Relaxed structures: Hf2Ge

Hydrostatic pressure was applied to Hf2Ge. The atoms and the lattice relaxed at each pressure.

Hf2Ge (I4/mcm), at 3 GPa, relaxed in PBEsol (our DFT code):
{"group": "I4/mcm", "cell": {"a": 6.501, "c": 5.227}, "sites": [["Ge", "4a", 0, 0, 0.25], ["Hf", "8h", 0.1555, 0.3445, 0]]}

Hf2Ge (I4/mcm), at 6 GPa, relaxed in PBEsol (our DFT code):
{"group": "I4/mcm", "cell": {"a": 6.46, "c": 5.194}, "sites": [["Ge", "4a", 0, 0, 0.25], ["Hf", "8h", 0.1554, 0.3446, 0]]}

Hf2Ge (I4/mcm), at 9 GPa, relaxed in PBEsol (our DFT code):
{"group": "I4/mcm", "cell": {"a": 6.422, "c": 5.165}, "sites": [["Ge", "4a", 0, 0, 0.25], ["Hf", "8h", 0.1553, 0.3447, 0]]}

Hf2Ge (I4/mcm), at 9 GPa, relaxed in PBE (CP2K):
{"group": "I4/mcm", "cell": {"a": 6.511, "c": 5.229}, "sites": [["Ge", "4a", 0, 0, 0.25], ["Hf", "8h", 0.1545, 0.3455, 0]]}
